Tetragonal Mn5Ni4 from first principles

This crystal was built from Fe5Ni4 (I4/mmm) by replacing Fe by Mn.

We optimised the atoms and lattice with plane-wave PBEsol in VASP, keeping the symmetry. We then ran r2SCAN (Quantum ESPRESSO) on the result. For comparison we relaxed it with the machine-learned potential PET-OMat-S.

Computing times, on virtual CPUs of a shared AMD EPYC server
Method | k-points | One run
PBEsol (VASP) | 9×9×9 | not given
r2SCAN (Quantum ESPRESSO) | 9×9×9 | 23 min on 16 CPUs
OFR2 (VASP) | 9×9×9 | not given
PET-OMat-S | n/a | under 1 s on 1 CPU
One run is the wall time to compute the 9-atom cell from scratch, at fixed geometry with those k-points, plus any analysis of its bands, orbitals and charges, which differs between methods.

The formation energy's elemental references include antiferromagnetic fcc Mn. The density of states is a broadened average over interpolated bands, and can be 20% or more from the value at the Fermi level itself. Bulk Mn5Ni4 was computed with parallel spins. At its relaxed geometry under PBEsol, one antiparallel start ends about 90 meV per magnetic atom lower, so the moment, gap and stability given are not the ground state's.

Property | Method and value
Formation energy (eV/atom) | PET-OMat-S gives −0.006
Spin moment per atom (μB) | r2SCAN gives 2.14
Volume per atom (Å³) | PET-OMat-S gives 10.96
Bulk modulus (GPa) | PET-OMat-S gives 46
Density of states at E_F (states/eV per atom) | r2SCAN gives 0.79

At 0 K, PET-OMat-S finds no imaginary vibration in a supercell of 72 atoms.

The crystal is tetragonal (I4/mmm). Its primitive cell in extended XYZ format, in Å:
9
Lattice="-3.6808 3.6808 1.7307 3.6808 -3.6808 1.7307 3.6808 3.6808 -1.7307" pbc="T T T"
Mn 0 0 0
Mn 2.515 0 0
Mn 4.846 0 0
Mn 0 2.515 0
Mn 0 4.846 0
Ni 2.448 2.448 0
Ni 1.233 1.233 1.731
Ni 1.233 -1.233 1.731
Ni -1.233 1.233 1.731